Relaxed structures: In3Al5Sb8

In In3Al5Sb8, one Sb atom in 16 (site 4 of 8) was replaced by As or Te. All runs used one cell of 32 atoms, in which the atoms and the lattice relaxed.

As substituting for Sb (site 4 of 8) in In3Al5Sb8 (Pm), 1 in 16, relaxed in PBEsol (VASP):
32
Lattice="7.6807 4.4341 0.0008 7.6807 -4.4341 0.0008 -5.1219 0 -14.4622" pbc="T T T"
Sb 6.404 -2.217 -11.897
Sb 2.555 0 -11.913
Sb 10.236 0 -11.912
Sb 6.401 2.217 -11.883
In 3.823 -2.217 -10.869
In 3.827 2.217 -10.876
In 0.013 -0.006 -10.833
In 7.694 0.006 -10.833
Sb 3.72 -2.217 -8.065
Sb 3.751 2.217 -8.089
Sb 0.101 -0.023 -8.015
Sb 7.782 0.023 -8.015
Al 8.951 -2.217 -7.148
In 5.128 -0.007 -7.149
In 12.809 0.007 -7.148
Al 8.957 2.217 -6.995
Sb 8.967 -2.217 -4.472
As 8.961 2.217 -4.467
Sb 5.117 0.006 -4.355
Sb 12.797 -0.006 -4.355
Al 6.414 -2.217 -3.593
Al 2.493 -0.096 -3.642
Al 10.173 0.096 -3.641
Al 6.524 2.217 -3.624
Sb 2.545 -0.018 -0.96
Sb 10.225 0.018 -0.959
Sb 6.425 2.217 -0.951
Sb 6.405 -2.217 -0.926
Al 3.842 -2.217 -0.084
Al -0.002 0.002 -0.092
Al 7.679 -0.002 -0.091
Al 3.84 2.217 -0.132

Te substituting for Sb (site 4 of 8) in In3Al5Sb8 (Pm), 1 in 16, relaxed in PBEsol (VASP):
32
Lattice="7.7316 4.4903 0.0113 7.7316 -4.4903 0.0113 -5.1756 0 -14.5586" pbc="T T T"
Sb 2.555 -0.003 -11.987
Sb 10.287 0.003 -11.975
Sb 6.441 -2.245 -11.943
Sb 6.432 2.245 -11.948
In 3.833 -2.245 -10.964
In 3.828 2.245 -10.978
In -0.01 -0.006 -10.923
In 7.721 0.006 -10.912
Sb 3.767 2.245 -8.166
Sb 3.782 -2.245 -8.141
Sb 0.08 0.008 -8.088
Sb 7.812 -0.008 -8.077
Al 9.02 -2.245 -7.197
In 5.139 0.013 -7.207
In 12.871 -0.013 -7.196
Al 9.007 2.245 -7.249
Sb 8.998 -2.245 -4.505
Te 9.028 2.245 -4.471
Sb 5.156 -0.016 -4.395
Sb 12.888 0.016 -4.383
Al 6.446 -2.245 -3.566
Al 10.324 -0.086 -3.565
Al 2.592 0.086 -3.576
Al 6.355 2.245 -3.552
Sb 6.449 -2.245 -0.898
Sb 2.573 -0.007 -0.906
Sb 10.304 0.007 -0.895
Sb 6.46 2.245 -0.889
Al 3.872 -2.245 -0.074
Al -0.007 0.008 -0.092
Al 7.725 -0.008 -0.081
Al 3.863 2.245 -0.079
